Relaxed structures: NbWSe3Te

One point defect at a time was put into NbWSe3Te: W-on-Se antisite (site 1 of 3); Se vacancy (site 2 of 3); Cu interstitial. The perfect cell has 24 atoms. Its lattice was held, and the atoms relaxed.

A neutral W-on-Se antisite (site 1 of 3) in NbWSe3Te (P3m1), 24-atom cell, relaxed in rVV10:
{"group": "P3m1", "cell": {"a": 6.955, "c": 13.414}, "sites": [["Nb", "1a", 0, 0, 0.2611], ["Nb", "3d", 0.5067, 0.0135, 0.2572], ["Se", "1a", 0, 0, 0.6185], ["Se", "1c", "2/3", "1/3", 0.3874], ["Se", "3d", 0.1687, 0.3373, 0.3806], ["Se", "3d", 0.5011, 0.0023, 0.6258], ["Se", "3d", 0.5017, 0.0034, 0.8718], ["Te", "1c", "2/3", "1/3", 0.1057], ["Te", "3d", 0.1645, 0.329, 0.1119], ["W", "1a", 0, 0, 0.8815], ["W", "1c", "2/3", "1/3", 0.7472], ["W", "3d", 0.1573, 0.3146, 0.7522]]}

A neutral Se vacancy (site 2 of 3) in NbWSe3Te (P3m1), 24-atom cell, relaxed in rVV10:
{"group": "P3m1", "cell": {"a": 6.955, "c": 13.414}, "sites": [["Nb", "1b", "1/3", "2/3", 0.2599], ["Nb", "3d", 0.3761, 0.1881, 0.2612], ["Se", "1b", "1/3", "2/3", 0.6209], ["Se", "1b", "1/3", "2/3", 0.8666], ["Se", "3d", 0.0064, 0.5032, 0.3911], ["Se", "3d", 0.3325, 0.1663, 0.8672], ["Se", "3d", 0.3331, 0.1666, 0.6207], ["Te", "1a", 0, 0, 0.1404], ["Te", "3d", 0.0002, 0.5001, 0.1081], ["W", "1a", 0, 0, 0.7439], ["W", "3d", 0.5002, 0.0003, 0.7439]]}

A neutral Cu interstitial in NbWSe3Te (P3m1), 24-atom cell, relaxed in rVV10:
{"group": "P3m1", "cell": {"a": 6.955, "c": 13.414}, "sites": [["Cu", "1a", 0, 0, 0.5481], ["Nb", "1b", "1/3", "2/3", 0.2662], ["Nb", "3d", 0.3565, 0.1783, 0.2661], ["Se", "1a", 0, 0, 0.3783], ["Se", "1b", "1/3", "2/3", 0.6336], ["Se", "1b", "1/3", "2/3", 0.8835], ["Se", "3d", 0.0029, 0.5015, 0.3938], ["Se", "3d", 0.3299, 0.1649, 0.8805], ["Se", "3d", 0.3505, 0.1753, 0.6338], ["Te", "1a", 0, 0, 0.1282], ["Te", "3d", 0.0006, 0.5003, 0.1171], ["W", "1a", 0, 0, 0.7551], ["W", "3d", 0.005, 0.5025, 0.7591]]}
